Computed properties of PbCo2TiO6 (R3)

PbCo2TiO6 was derived from PbFe2TiO6 (R3; itself made from BiFeO3 by substitution) by replacing Fe by Co.

Structure relaxed by PBEsol in the program VASP. Relaxed separately: the machine-learned potential CHGNet 0.3.0.

Computing times, on virtual CPUs of a shared server
Method | k-points | One run
PBEsol (VASP) | 8×8×8 | 3 min on 8 CPUs
CHGNet 0.3.0 | n/a | under 1 s on 1 CPU
One run is the wall time to compute the 10-atom cell from scratch, at fixed geometry with those k-points, plus any analysis of its bands, orbitals and charges, which differs between methods.

PBEsol often misses the gap of magnetic compounds like this one. The density of states is a broadened average over interpolated bands, and can be 20% or more from the value at the Fermi level itself. Bulk PbCo2TiO6 was computed with one antiparallel order, which can lower its symmetry. At its relaxed geometry under PBEsol, the parallel order ends within 15 meV per magnetic atom, so the true order is left open.

Property | PBEsol | CHGNet 0.3.0
Formation energy (eV/atom) | −1.574 | n/a
Spin moment per atom (μB) | 0.31 | n/a
Volume per atom (Å³) | 10.55 | 11.60
Density of states at E_F (states/eV per atom) | 0.77 | n/a

It has no band gap in PBEsol, and the states at the Fermi level are mainly Co d and O p. Local-orbital PBE in the program CP2K has no result, as it didn't converge within the allowed steps.

At 0 K, CHGNet 0.3.0 finds almost no stiffness against one strain.

{"space_group": "R3 (No. 146, hexagonal axes)", "abc_angstrom": [5.146, 5.146, 13.803], "angles": [90, 90, 120], "sites": [["O", "9b", 0.3211, 0.306, 0.1278], ["O", "9b", 0.108, 0.3478, 0.2804], ["Ti", "3a", 0, 0, 0.5121], ["Co", "3a", 0, 0, 0.2086], ["Co", "3a", 0, 0, 0.724], ["Pb", "3a", 0, 0, 0.9845]]}